Cubic Zn2CuAs from first principles

This crystal was built from Pd2CuAs (Fm-3m) by replacing Pd by Zn.

Method
The geometry is from r2SCAN (our DFT code, 500 eV cutoff) under symmetry constraints. Values from the hybrid HSE06 (our DFT code) follow a separate relaxation.

Computing times, on virtual CPUs of a shared AMD EPYC server
Method | k-points | One run
r2SCAN (our DFT code) | 10×10×10 | 23 s on 1 CPU
r2SCAN-L (VASP) | 10×10×10 | not given
SCAN (VASP) | 10×10×10 | not given
HISS+SOC (our DFT code) | 8×8×8 | 2.1 min on 12 CPUs
HSE06 (our DFT code) | 8×8×8 | 34 s on 4 CPUs
One run is the wall time to compute the 4-atom cell from scratch, at fixed geometry with those k-points, plus any analysis of its bands, orbitals and charges, which differs between methods.

A machine-learned potential finds that this structure, once disturbed, distorts and gains at least 165 meV per atom. The plasma energy is the unscreened one, from the bands' slopes on the Fermi surface, which was sampled on a fine grid of its own, and not on the k-mesh. It is not the plasmon's energy, which is shifted by transitions between bands. Among metals that have been measured, Drude fits to optical data mostly come within 10% of such values for simple and noble metals. They are up to about 40% lower for transition metals and their compounds, and lower still for strongly correlated ones. The product ρλ of resistivity and mean free path follows from the Fermi surface alone, which was sampled on a fine grid of its own, and not on the k-mesh. It assumes one mean free path λ for all electrons, and gives neither ρ nor λ by itself. The smaller it is, the less resistivity a thin film's or wire's surfaces add. As a guide to real films it is rough: among metals that have been measured, fits to resistivity against thickness match it for some, and are larger for most, at times tenfold. HSE06 tends to make a metal's bands too wide and its moments too large, so a GGA is often nearer to measurement.

Structure
The crystal is cubic (Fm-3m). Its primitive cell in extended XYZ format, in Å:
4
Lattice="0 3.1284 3.1284 3.1284 0 3.1284 3.1284 3.1284 0" pbc="T T T"
Cu 0 0 0
As 3.128 3.128 3.128
Zn 1.564 1.564 1.564
Zn 4.693 4.693 4.693

Properties
Property | Method and value
Formation energy (eV/atom) | r2SCAN gives 0.261, HSE06 gives 0.192
Volume per atom (Å³) | r2SCAN gives 15.31, HSE06 gives 15.90
Drude plasma energy (mean over directions), in eV | r2SCAN gives 5.88
Resistivity times mean free path, ρλ (mean over directions), in 10⁻¹⁶ Ω m² | r2SCAN gives 15.68

It has no band gap in r2SCAN, and the states at the Fermi level are mainly Zn s and As p. It has none in HISS+SOC or HSE06 either.

Stability
At 0 K, PBEsol in our DFT code finds it unstable against strain. In r2SCAN it is unstable against its elements.